Relaxed structures: IrRh2CoAl4

Films of IrRh2CoAl4 with (11-20) faces were cut to different thicknesses. Each has the bulk's composition, and bare surfaces. Indices refer to the conventional cell of the ordered crystal (R-3m). On the cubic axes of the simpler crystal in which Co and Ir aren't told apart, (11-20) is of the type {110}. The in-plane lattice was held at the bulk's, and all atoms relaxed.

The (11-20) surface of IrRh2CoAl4 (R-3m), 4.2 Å film, spin-polarized, relaxed in r2SCAN:
16
Lattice="7.2304 0.0013 0 -2.4067 6.8107 0 0 0 15.0826" pbc="T T F"
Al 5.967 0.854 6.342
Al -1.144 5.958 6.342
Ir 3.615 0.001 6.548
Al 3.578 2.544 6.47
Al 1.246 4.268 6.47
Rh 1.107 1.693 6.566
Rh 3.717 5.119 6.566
Co -1.203 3.405 6.698
Co 0 0 8.385
Rh 4.92 1.714 8.516
Ir 2.412 3.406 8.535
Rh -0.096 5.098 8.516
Al 2.449 0.863 8.613
Al 2.375 5.95 8.613
Al 0.06 2.553 8.74
Al 4.764 4.259 8.74

The (11-20) surface of IrRh2CoAl4 (R-3m), 4.2 Å film, spin-polarized, relaxed in PBEsol:
16
Lattice="7.2171 0 0 -2.4036 6.8018 0 0 0 15.0826" pbc="T T F"
Al 5.982 0.903 6.451
Rh 1.163 1.686 6.494
Al 3.671 2.543 6.471
Al 1.143 4.259 6.471
Rh 3.651 5.116 6.494
Al -1.168 5.899 6.451
Ir 3.609 0 6.6
Co -1.202 3.401 6.673
Co 0 0 8.41
Ir 2.407 3.401 8.482
Al 2.345 0.858 8.612
Rh 4.852 1.715 8.588
Al 0.034 2.498 8.632
Al 4.78 4.304 8.632
Rh -0.039 5.087 8.588
Al 2.469 5.944 8.612

The (11-20) surface of IrRh2CoAl4 (R-3m), 6.2 Å film, spin-polarized, relaxed in r2SCAN:
24
Lattice="7.2304 0.0013 0 -2.4067 6.8107 0 0 0 17.1651" pbc="T T F"
Al 6.033 0.841 6.446
Al 3.626 2.545 6.441
Al 1.197 4.267 6.441
Al -1.209 5.971 6.446
Ir 3.615 0.001 6.556
Rh 1.172 1.71 6.551
Co -1.203 3.405 6.567
Rh 3.652 5.102 6.551
Co 0 0 8.583
Al 2.396 0.834 8.583
Rh 4.867 1.737 8.583
Al -0.004 2.534 8.583
Ir 2.412 3.406 8.583
Al 4.828 4.278 8.583
Rh -0.043 5.075 8.583
Al 2.428 5.978 8.583
Ir 3.615 0.001 10.609
Rh 1.172 1.71 10.614
Co -1.203 3.405 10.598
Rh 3.652 5.102 10.614
Al 6.033 0.841 10.72
Al 3.626 2.545 10.725
Al 1.197 4.267 10.725
Al -1.209 5.971 10.72

The (11-20) surface of IrRh2CoAl4 (R-3m), 6.2 Å film, spin-polarized, relaxed in PBEsol:
24
Lattice="7.2171 0 0 -2.4036 6.8018 0 0 0 17.1651" pbc="T T F"
Al 3.652 2.558 6.42
Al 1.161 4.244 6.42
Al 6.021 0.878 6.451
Al -1.208 5.924 6.451
Ir 3.609 0 6.57
Rh 1.184 1.694 6.571
Co -1.202 3.401 6.643
Rh 3.63 5.108 6.571
Co 0 0 8.583
Al 2.377 0.825 8.583
Rh 4.837 1.731 8.583
Al -0.012 2.52 8.583
Ir 2.407 3.401 8.583
Al 4.826 4.282 8.583
Rh -0.024 5.071 8.583
Al 2.437 5.977 8.583
Co -1.202 3.401 10.522
Ir 3.609 0 10.596
Rh 1.184 1.694 10.594
Rh 3.63 5.108 10.594
Al 6.021 0.878 10.715
Al 3.652 2.558 10.745
Al 1.161 4.244 10.745
Al -1.208 5.924 10.715

The (11-20) surface of IrRh2CoAl4 (R-3m), 8.3 Å film, relaxed in r2SCAN:
32
Lattice="7.2304 0.0013 0 -2.4067 6.8107 0 0 0 19.2477" pbc="T T F"
Al 6.023 0.88 6.445
Al 3.659 2.555 6.415
Al 1.165 4.257 6.415
Al -1.199 5.932 6.445
Ir 3.615 0.001 6.56
Rh 1.17 1.702 6.563
Co -1.203 3.405 6.648
Rh 3.654 5.11 6.563
Co 0 0 8.6
Al 2.382 0.83 8.553
Rh 4.846 1.726 8.631
Al -0.023 2.535 8.572
Ir 2.412 3.406 8.595
Al 4.847 4.277 8.572
Rh -0.023 5.086 8.631
Al 2.442 5.982 8.553
Rh 1.181 1.68 10.617
Co -1.203 3.405 10.648
Rh 3.643 5.132 10.617
Ir 3.615 0.001 10.652
Al 6.05 0.871 10.676
Al 3.645 2.577 10.694
Al 1.178 4.235 10.694
Al -1.226 5.941 10.676
Co 0 0 12.599
Rh 4.858 1.705 12.685
Ir 2.412 3.406 12.687
Rh -0.034 5.107 12.685
Al 2.368 0.851 12.833
Al 0.004 2.527 12.802
Al 4.82 4.285 12.802
Al 2.455 5.961 12.833

The (11-20) surface of IrRh2CoAl4 (R-3m), 8.3 Å film, relaxed in PBEsol:
32
Lattice="7.2171 0 0 -2.4036 6.8018 0 0 0 19.2477" pbc="T T F"
Al 6.015 0.879 6.438
Al 3.653 2.554 6.4
Al 1.161 4.247 6.4
Al -1.202 5.922 6.438
Ir 3.609 0 6.566
Rh 1.173 1.7 6.572
Rh 3.64 5.102 6.572
Co -1.202 3.401 6.661
Co 0 0 8.604
Al 2.374 0.826 8.561
Rh 4.829 1.722 8.625
Al -0.026 2.529 8.582
Ir 2.407 3.401 8.591
Al 4.839 4.273 8.582
Rh -0.015 5.08 8.625
Al 2.44 5.976 8.561
Rh 1.187 1.679 10.622
Co -1.202 3.401 10.644
Rh 3.627 5.122 10.622
Ir 3.609 0 10.656
Al 6.041 0.872 10.666
Al 3.641 2.575 10.686
Al 1.172 4.227 10.686
Al -1.228 5.93 10.666
Co 0 0 12.587
Rh 4.842 1.701 12.675
Ir 2.407 3.401 12.682
Rh -0.029 5.101 12.675
Al 2.363 0.846 12.847
Al 0 2.522 12.809
Al 4.813 4.28 12.809
Al 2.451 5.955 12.847

The (11-20) surface of IrRh2CoAl4 (R-3m), 10.4 Å film, relaxed in r2SCAN:
40
Lattice="7.2304 0.0013 0 -2.4067 6.8107 0 0 0 21.3302" pbc="T T F"
Al 6.024 0.879 6.429
Al 3.659 2.555 6.396
Al 1.164 4.257 6.396
Al -1.2 5.933 6.429
Ir 3.615 0.001 6.559
Rh 1.168 1.704 6.571
Rh 3.655 5.108 6.571
Co -1.203 3.405 6.655
Co 0 0 8.614
Al 2.378 0.83 8.552
Rh 4.848 1.724 8.623
Al -0.023 2.533 8.574
Ir 2.412 3.406 8.595
Al 4.847 4.279 8.574
Rh -0.024 5.088 8.623
Al 2.446 5.982 8.552
Ir 3.615 0.001 10.665
Al 6.06 0.865 10.665
Rh 1.187 1.69 10.665
Al 3.651 2.574 10.665
Co -1.203 3.405 10.665
Al 1.172 4.238 10.665
Rh 3.637 5.122 10.665
Al -1.236 5.947 10.665
Co 0 0 12.717
Rh 4.848 1.724 12.707
Ir 2.412 3.406 12.735
Rh -0.024 5.088 12.707
Al 2.378 0.83 12.778
Al -0.023 2.533 12.756
Al 4.847 4.279 12.756
Al 2.446 5.982 12.778
Co -1.203 3.405 14.675
Ir 3.615 0.001 14.771
Rh 1.168 1.704 14.759
Rh 3.655 5.108 14.759
Al 6.024 0.879 14.901
Al 3.659 2.555 14.934
Al 1.164 4.257 14.934
Al -1.2 5.933 14.901

The (11-20) surface of IrRh2CoAl4 (R-3m), 10.4 Å film, relaxed in PBEsol:
40
Lattice="7.2171 0 0 -2.4036 6.8018 0 0 0 21.3302" pbc="T T F"
Al 6.016 0.878 6.426
Al 3.654 2.553 6.387
Al 1.16 4.248 6.387
Al -1.202 5.923 6.426
Ir 3.609 0 6.567
Rh 1.172 1.702 6.579
Rh 3.641 5.1 6.579
Co -1.202 3.401 6.666
Co 0 0 8.617
Al 2.369 0.827 8.558
Rh 4.831 1.719 8.622
Al -0.026 2.527 8.582
Ir 2.407 3.401 8.593
Al 4.839 4.275 8.582
Rh -0.018 5.083 8.622
Al 2.444 5.975 8.558
Ir 3.609 0 10.665
Al 6.051 0.865 10.665
Rh 1.193 1.689 10.665
Al 3.647 2.573 10.665
Co -1.202 3.401 10.665
Al 1.166 4.229 10.665
Rh 3.621 5.113 10.665
Al -1.238 5.937 10.665
Co 0 0 12.713
Rh 4.831 1.719 12.708
Al -0.026 2.527 12.748
Ir 2.407 3.401 12.737
Al 4.839 4.275 12.748
Rh -0.018 5.083 12.708
Al 2.369 0.827 12.772
Al 2.444 5.975 12.772
Co -1.202 3.401 14.664
Ir 3.609 0 14.764
Rh 1.172 1.702 14.752
Rh 3.641 5.1 14.752
Al 6.016 0.878 14.905
Al 3.654 2.553 14.944
Al 1.16 4.248 14.944
Al -1.202 5.923 14.905
